Tetragonal In2S2Te from first principles

The starting structure is that of Bi2O2Se (I4/mmm), with Bi replaced by In and Se replaced by Te and O replaced by S.

How was it computed?
GPAW relaxed the cell in PBEsol, with GPAW's PBE PAW data sets, plane waves to 550 eV, Gaussian smearing of 0.1 eV. A copy was also relaxed with the machine-learned potential PET-MAD-S 1.6.

Computing times, on virtual CPUs of a shared server
Method | k-points | One run
PBEsol (GPAW) | 8×8×8 | 2 min on 2 CPUs
r2SCAN+D3(BJ) (VASP) | 8×8×8 | not given
PET-MAD-S 1.6 | n/a | under 1 s on 1 CPU
One run is the wall time to compute the 5-atom cell from scratch, at fixed geometry with those k-points, plus any analysis of its bands, orbitals and charges, which differs between methods.

A machine-learned potential finds that this structure, once disturbed, distorts and gains at least 252 meV per atom. The density of states is a broadened average over interpolated bands, and can be 20% or more from the value at the Fermi level itself. The formation energy's elemental references include the S8 molecule.

What does the calculation predict?
Property | Method and value
Formation energy (eV/atom) | PBEsol gives −0.116, PET-MAD-S 1.6 gives −0.179
Volume per atom (Å³) | PBEsol gives 22.88, PET-MAD-S 1.6 gives 24.24
Density of states at E_F (states/eV per atom) | PBEsol gives 0.76

It has no band gap in PBEsol, and the states at the Fermi level are mainly Te p and S p.

What is known of its stability?
At 0 K, PET-MAD-S 1.6 finds it unstable against strain.

Where are the atoms?
The crystal is tetragonal (I4/mmm). Its primitive cell in POSCAR format:
In2S2Te
1.0
0 -4.8149 0
-4.8149 0 0
2.4075 -2.4075 -4.9336
S In Te
2 2 1
Direct
0.25 0.25 0.5
0.75 0.75 0.5
0.3589 0.6411 0.2822
0.6411 0.3589 0.7178
0 0 0